Relaxed structures: Co2PtNi3

Biaxial strain was applied to Co2PtNi3 in the (0001) plane. Positive strain is tensile. The atoms and the rest of the lattice relaxed, so that the only stress is the imposed one.

Co2PtNi3 (P3m1), spin-polarized, relaxed in WC (GPAW):
{"group": "P3m1", "cell": {"a": 2.562, "c": 12.221}, "sites": [["Co", "1a", 0, 0, 0.999], ["Co", "1c", "2/3", "1/3", 0.321], ["Ni", "1b", "1/3", "2/3", 0.1609], ["Ni", "1b", "1/3", "2/3", 0.6795], ["Ni", "1c", "2/3", "1/3", 0.84], ["Pt", "1a", 0, 0, 0.4996]]}

Co2PtNi3 (P3m1), -1.2% biaxial strain in the (0001) plane, spin-polarized, relaxed in PBEsol (VASP) (doubtful):
{"group": "P3m1", "cell": {"a": 2.524, "c": 12.26}, "sites": [["Co", "1a", 0, 0, 0.9992], ["Co", "1c", "2/3", "1/3", 0.3208], ["Ni", "1b", "1/3", "2/3", 0.1609], ["Ni", "1b", "1/3", "2/3", 0.6795], ["Ni", "1c", "2/3", "1/3", 0.8403], ["Pt", "1a", 0, 0, 0.4993]]}

Co2PtNi3 (P3m1), -1.2% biaxial strain in the (0001) plane, spin-polarized, relaxed in WC (GPAW):
{"group": "P3m1", "cell": {"a": 2.531, "c": 12.316}, "sites": [["Co", "1a", 0, 0, 0.9991], ["Co", "1c", "2/3", "1/3", 0.3207], ["Ni", "1b", "1/3", "2/3", 0.1608], ["Ni", "1b", "1/3", "2/3", 0.6797], ["Ni", "1c", "2/3", "1/3", 0.8401], ["Pt", "1a", 0, 0, 0.4996]]}

Co2PtNi3 (P3m1), -2.4% biaxial strain in the (0001) plane, spin-polarized, relaxed in PBEsol (VASP) (doubtful):
{"group": "P3m1", "cell": {"a": 2.493, "c": 12.355}, "sites": [["Co", "1a", 0, 0, 0.9993], ["Co", "1c", "2/3", "1/3", 0.3204], ["Ni", "1b", "1/3", "2/3", 0.1607], ["Ni", "1b", "1/3", "2/3", 0.6798], ["Ni", "1c", "2/3", "1/3", 0.8405], ["Pt", "1a", 0, 0, 0.4993]]}

Co2PtNi3 (P3m1), -2.4% biaxial strain in the (0001) plane, spin-polarized, relaxed in WC (GPAW):
{"group": "P3m1", "cell": {"a": 2.5, "c": 12.415}, "sites": [["Co", "1a", 0, 0, 0.9992], ["Co", "1c", "2/3", "1/3", 0.3203], ["Ni", "1b", "1/3", "2/3", 0.1607], ["Ni", "1b", "1/3", "2/3", 0.68], ["Ni", "1c", "2/3", "1/3", 0.8403], ["Pt", "1a", 0, 0, 0.4995]]}

Co2PtNi3 (P3m1), -3.6% biaxial strain in the (0001) plane, spin-polarized, relaxed in PBEsol (VASP) (doubtful):
{"group": "P3m1", "cell": {"a": 2.462, "c": 12.454}, "sites": [["Co", "1a", 0, 0, 0.9993], ["Co", "1c", "2/3", "1/3", 0.3199], ["Ni", "1b", "1/3", "2/3", 0.1605], ["Ni", "1b", "1/3", "2/3", 0.6802], ["Ni", "1c", "2/3", "1/3", 0.8407], ["Pt", "1a", 0, 0, 0.4993]]}

Co2PtNi3 (P3m1), -3.6% biaxial strain in the (0001) plane, spin-polarized, relaxed in WC (GPAW):
{"group": "P3m1", "cell": {"a": 2.47, "c": 12.517}, "sites": [["Co", "1a", 0, 0, 0.9993], ["Co", "1c", "2/3", "1/3", 0.3199], ["Ni", "1b", "1/3", "2/3", 0.1605], ["Ni", "1b", "1/3", "2/3", 0.6803], ["Ni", "1c", "2/3", "1/3", 0.8405], ["Pt", "1a", 0, 0, 0.4995]]}

Co2PtNi3 (P3m1), -3.6% biaxial strain in the (0001) plane, other dimensions held, spin-polarized, relaxed in PBEsol (VASP) (doubtful):
{"group": "P3m1", "cell": {"a": 2.462, "c": 12.166}, "sites": [["Co", "1a", 0, 0, 0.9993], ["Co", "1c", "2/3", "1/3", 0.3201], ["Ni", "1b", "1/3", "2/3", 0.1605], ["Ni", "1b", "1/3", "2/3", 0.6801], ["Ni", "1c", "2/3", "1/3", 0.8406], ["Pt", "1a", 0, 0, 0.4995]]}

Co2PtNi3 (P3m1), -3.6% biaxial strain in the (0001) plane, other dimensions held, spin-polarized, relaxed in WC (GPAW):
{"group": "P3m1", "cell": {"a": 2.47, "c": 12.221}, "sites": [["Co", "1a", 0, 0, 0.9993], ["Co", "1c", "2/3", "1/3", 0.3201], ["Ni", "1b", "1/3", "2/3", 0.1605], ["Ni", "1b", "1/3", "2/3", 0.6802], ["Ni", "1c", "2/3", "1/3", 0.8403], ["Pt", "1a", 0, 0, 0.4997]]}
